Relaxed structures: Cu3PS4

Biaxial strain was applied to Cu3PS4 in the (001) plane. Positive strain is tensile. The atoms and the rest of the lattice relaxed, so that the only stress is the imposed one.

Cu3PS4 (Pm), relaxed in LDA (CP2K):
{"group": "Pm", "cell": {"a": 5.837, "b": 3.876, "c": 5.882, "beta": 91.0}, "sites": [["Cu", "1a", 0.1036, 0, 0.6601], ["Cu", "1b", 0.1146, 0.5, 0.1671], ["Cu", "1b", 0.5855, 0.5, 0.8202], ["P", "1a", 0.6103, 0, 0.3244], ["S", "1a", 0.2495, 0, 0.3109], ["S", "1a", 0.7192, 0, 0.6645], ["S", "1b", 0.2091, 0.5, 0.8069], ["S", "1b", 0.7243, 0.5, 0.1861]]}

Cu3PS4 (Pm), -1.6% biaxial strain in the (001) plane, relaxed in r2SCAN (VASP):
{"group": "Pm", "cell": {"a": 5.818, "b": 3.881, "c": 6.072, "beta": 91.18}, "sites": [["Cu", "1a", 0.1097, 0, 0.6623], ["Cu", "1b", 0.1149, 0.5, 0.1649], ["Cu", "1b", 0.5871, 0.5, 0.8195], ["P", "1a", 0.6088, 0, 0.3247], ["S", "1a", 0.25, 0, 0.3147], ["S", "1a", 0.7191, 0, 0.6528], ["S", "1b", 0.2071, 0.5, 0.8125], ["S", "1b", 0.7192, 0.5, 0.1889]]}

Cu3PS4 (Pm), -1.6% biaxial strain in the (001) plane, relaxed in PBEsol (Quantum ESPRESSO) (doubtful):
{"group": "Pm", "cell": {"a": 5.77, "b": 3.853, "c": 6.002, "beta": 91.1}, "sites": [["Cu", "1a", 0.1077, 0, 0.6601], ["Cu", "1b", 0.1143, 0.5, 0.1664], ["Cu", "1b", 0.5892, 0.5, 0.8201], ["P", "1a", 0.6102, 0, 0.3238], ["S", "1a", 0.2454, 0, 0.3135], ["S", "1a", 0.7195, 0, 0.6591], ["S", "1b", 0.2078, 0.5, 0.8115], ["S", "1b", 0.7217, 0.5, 0.1858]]}

Cu3PS4 (Pm), -1.6% biaxial strain in the (001) plane, relaxed in LDA (CP2K):
{"group": "Pm", "cell": {"a": 5.745, "b": 3.812, "c": 5.974, "beta": 90.85}, "sites": [["Cu", "1a", 0.1065, 0, 0.6604], ["Cu", "1b", 0.1143, 0.5, 0.1668], ["Cu", "1b", 0.589, 0.5, 0.8202], ["P", "1a", 0.6095, 0, 0.324], ["S", "1a", 0.2454, 0, 0.3148], ["S", "1a", 0.7199, 0, 0.6582], ["S", "1b", 0.2087, 0.5, 0.8128], ["S", "1b", 0.7227, 0.5, 0.1832]]}

Cu3PS4 (Pm), -0.8% biaxial strain in the (001) plane, relaxed in r2SCAN (VASP):
{"group": "Pm", "cell": {"a": 5.866, "b": 3.913, "c": 6.026, "beta": 91.29}, "sites": [["Cu", "1a", 0.1089, 0, 0.6628], ["Cu", "1b", 0.1147, 0.5, 0.1646], ["Cu", "1b", 0.5855, 0.5, 0.8199], ["P", "1a", 0.6089, 0, 0.3249], ["S", "1a", 0.252, 0, 0.3131], ["S", "1a", 0.7188, 0, 0.6557], ["S", "1b", 0.2075, 0.5, 0.8095], ["S", "1b", 0.7197, 0.5, 0.1899]]}

Cu3PS4 (Pm), -0.8% biaxial strain in the (001) plane, relaxed in PBEsol (Quantum ESPRESSO) (doubtful):
{"group": "Pm", "cell": {"a": 5.817, "b": 3.884, "c": 5.952, "beta": 91.16}, "sites": [["Cu", "1a", 0.106, 0, 0.6599], ["Cu", "1b", 0.1146, 0.5, 0.1664], ["Cu", "1b", 0.5873, 0.5, 0.8206], ["P", "1a", 0.6106, 0, 0.3241], ["S", "1a", 0.2477, 0, 0.3115], ["S", "1a", 0.7191, 0, 0.6624], ["S", "1b", 0.208, 0.5, 0.8082], ["S", "1b", 0.7227, 0.5, 0.1872]]}

Cu3PS4 (Pm), -0.8% biaxial strain in the (001) plane, relaxed in LDA (CP2K):
{"group": "Pm", "cell": {"a": 5.792, "b": 3.843, "c": 5.926, "beta": 90.92}, "sites": [["Cu", "1a", 0.1049, 0, 0.6602], ["Cu", "1b", 0.1144, 0.5, 0.1671], ["Cu", "1b", 0.5872, 0.5, 0.8201], ["P", "1a", 0.6099, 0, 0.3241], ["S", "1a", 0.2476, 0, 0.3128], ["S", "1a", 0.7196, 0, 0.6615], ["S", "1b", 0.2089, 0.5, 0.8099], ["S", "1b", 0.7236, 0.5, 0.1847]]}

Cu3PS4 (Pm), +0.8% biaxial strain in the (001) plane, relaxed in r2SCAN (VASP):
{"group": "Pm", "cell": {"a": 5.943, "b": 3.976, "c": 5.96, "beta": 91.41}, "sites": [["Cu", "1a", 0.6631, 0, 0.1063], ["Cu", "1b", 0.1639, 0.5, 0.1159], ["Cu", "1b", 0.8218, 0.5, 0.5815], ["P", "1a", 0.3254, 0, 0.6094], ["S", "1a", 0.3098, 0, 0.2567], ["S", "1a", 0.6612, 0, 0.7176], ["S", "1b", 0.1919, 0.5, 0.7212], ["S", "1b", 0.8033, 0.5, 0.2075]]}

Cu3PS4 (Pm), +0.8% biaxial strain in the (001) plane, relaxed in PBEsol (Quantum ESPRESSO) (doubtful):
{"group": "Pm", "cell": {"a": 5.865, "b": 3.947, "c": 5.911, "beta": 91.22}, "sites": [["Cu", "1a", 0.6604, 0, 0.1033], ["Cu", "1b", 0.1669, 0.5, 0.1152], ["Cu", "1b", 0.8208, 0.5, 0.5837], ["P", "1a", 0.3242, 0, 0.611], ["S", "1a", 0.3083, 0, 0.252], ["S", "1a", 0.6677, 0, 0.7183], ["S", "1b", 0.1893, 0.5, 0.7243], ["S", "1b", 0.8026, 0.5, 0.2084]]}

Cu3PS4 (Pm), +0.8% biaxial strain in the (001) plane, relaxed in LDA (CP2K):
{"group": "Pm", "cell": {"a": 5.84, "b": 3.905, "c": 5.885, "beta": 91.0}, "sites": [["Cu", "1a", 0.6605, 0, 0.1022], ["Cu", "1b", 0.1677, 0.5, 0.1148], ["Cu", "1b", 0.82, 0.5, 0.5837], ["P", "1a", 0.3243, 0, 0.6105], ["S", "1a", 0.3096, 0, 0.2516], ["S", "1a", 0.6669, 0, 0.7189], ["S", "1b", 0.1868, 0.5, 0.7251], ["S", "1b", 0.8045, 0.5, 0.2093]]}

Cu3PS4 (Pm), +1.6% biaxial strain in the (001) plane, relaxed in r2SCAN (VASP):
{"group": "Pm", "cell": {"a": 5.905, "b": 4.007, "c": 6.008, "beta": 91.46}, "sites": [["Cu", "1a", 0.6632, 0, 0.1054], ["Cu", "1b", 0.1638, 0.5, 0.1168], ["Cu", "1b", 0.8224, 0.5, 0.5793], ["P", "1a", 0.3256, 0, 0.6096], ["S", "1a", 0.3085, 0, 0.2589], ["S", "1a", 0.6635, 0, 0.717], ["S", "1b", 0.1926, 0.5, 0.7217], ["S", "1b", 0.8006, 0.5, 0.2074]]}

Cu3PS4 (Pm), +1.6% biaxial strain in the (001) plane, relaxed in PBEsol (Quantum ESPRESSO) (doubtful):
{"group": "Pm", "cell": {"a": 5.824, "b": 3.978, "c": 5.957, "beta": 91.21}, "sites": [["Cu", "1a", 0.6607, 0, 0.1019], ["Cu", "1b", 0.1673, 0.5, 0.1155], ["Cu", "1b", 0.8209, 0.5, 0.5818], ["P", "1a", 0.3241, 0, 0.6113], ["S", "1a", 0.3071, 0, 0.2542], ["S", "1a", 0.6699, 0, 0.7178], ["S", "1b", 0.1901, 0.5, 0.725], ["S", "1b", 0.8002, 0.5, 0.2085]]}

Cu3PS4 (Pm), +1.6% biaxial strain in the (001) plane, relaxed in LDA (CP2K):
{"group": "Pm", "cell": {"a": 5.799, "b": 3.936, "c": 5.932, "beta": 91.02}, "sites": [["Cu", "1a", 0.6609, 0, 0.101], ["Cu", "1b", 0.1682, 0.5, 0.1149], ["Cu", "1b", 0.8198, 0.5, 0.582], ["P", "1a", 0.3243, 0, 0.6107], ["S", "1a", 0.3082, 0, 0.2536], ["S", "1a", 0.6692, 0, 0.7185], ["S", "1b", 0.1876, 0.5, 0.7258], ["S", "1b", 0.8021, 0.5, 0.2095]]}

Cu3PS4 (Pm), +1.6% biaxial strain in the (001) plane, other dimensions held, relaxed in r2SCAN (VASP):
{"group": "Pm", "cell": {"a": 5.985, "b": 4.007, "c": 6.008, "beta": 91.39}, "sites": [["Cu", "1a", 0.6646, 0, 0.1069], ["Cu", "1b", 0.1634, 0.5, 0.1181], ["Cu", "1b", 0.8219, 0.5, 0.5799], ["P", "1a", 0.3253, 0, 0.6088], ["S", "1a", 0.3112, 0, 0.2575], ["S", "1a", 0.659, 0, 0.717], ["S", "1b", 0.1913, 0.5, 0.7205], ["S", "1b", 0.8037, 0.5, 0.2073]]}

Cu3PS4 (Pm), +1.6% biaxial strain in the (001) plane, other dimensions held, relaxed in PBEsol (Quantum ESPRESSO) (doubtful):
{"group": "Pm", "cell": {"a": 5.909, "b": 3.978, "c": 5.957, "beta": 91.19}, "sites": [["Cu", "1a", 0.6615, 0, 0.1036], ["Cu", "1b", 0.1659, 0.5, 0.1165], ["Cu", "1b", 0.8211, 0.5, 0.5826], ["P", "1a", 0.3243, 0, 0.6104], ["S", "1a", 0.3096, 0, 0.2525], ["S", "1a", 0.666, 0, 0.718], ["S", "1b", 0.1889, 0.5, 0.7239], ["S", "1b", 0.8029, 0.5, 0.2085]]}

Cu3PS4 (Pm), +1.6% biaxial strain in the (001) plane, other dimensions held, relaxed in LDA (CP2K):
{"group": "Pm", "cell": {"a": 5.882, "b": 3.936, "c": 5.932, "beta": 91.01}, "sites": [["Cu", "1a", 0.6616, 0, 0.1027], ["Cu", "1b", 0.1668, 0.5, 0.1158], ["Cu", "1b", 0.82, 0.5, 0.5828], ["P", "1a", 0.3244, 0, 0.6099], ["S", "1a", 0.3109, 0, 0.2519], ["S", "1a", 0.6654, 0, 0.7187], ["S", "1b", 0.1864, 0.5, 0.7248], ["S", "1b", 0.8049, 0.5, 0.2095]]}
